Orthorhombic TaV2W3 from first principles

The starting structure is that of VW (Cmmm), with 1/3 of the V replaced by Ta in one ordered arrangement.

How was it computed?
LDA: plane-wave DFT (VASP), gave the structure
PET-OMat-S: machine-learned potential, relaxed for itself

Computing times, on virtual CPUs of a shared server
Method | k-points | One run
LDA (VASP) | 14×14×3 | 4.4 min on 1 CPU
PET-OMat-S | n/a | under 1 s on 1 CPU
One run is the wall time to compute the 6-atom cell from scratch, at fixed geometry with those k-points, plus any analysis of its bands, orbitals and charges, which differs between methods.

The density of states is a broadened average over interpolated bands, and can be 20% or more from the value at the Fermi level itself.

Where are the atoms?
The crystal is orthorhombic (Cmmm). Its primitive cell in extended XYZ format, in Å:
6
Lattice="1.5504 -2.2245 0 1.5504 2.2245 0 0 0 12.8832" pbc="T T T"
V 0 0 4.371
V 0 0 8.513
Ta 0 0 0
W 1.55 0 6.442
W 1.55 0 10.581
W 1.55 0 2.302

What does the calculation predict?
Property | Method and value
Formation energy (eV/atom) | LDA gives −0.060, PET-OMat-S gives −0.051
Volume per atom (Å³) | LDA gives 14.81, PET-OMat-S gives 15.59
Bulk modulus (GPa) | LDA gives 274, PET-OMat-S gives 238
Density of states at E_F (states/eV per atom) | LDA gives 0.76
Shear modulus (GPa) | LDA gives 98, PET-OMat-S gives 75
Highest phonon at Γ (cm⁻¹) | LDA gives 273, PET-OMat-S gives 253

It has no band gap in LDA, and the states at the Fermi level are mainly V d and W d.

What is known of its stability?
At 0 K, LDA finds no imaginary vibration at the zone centre.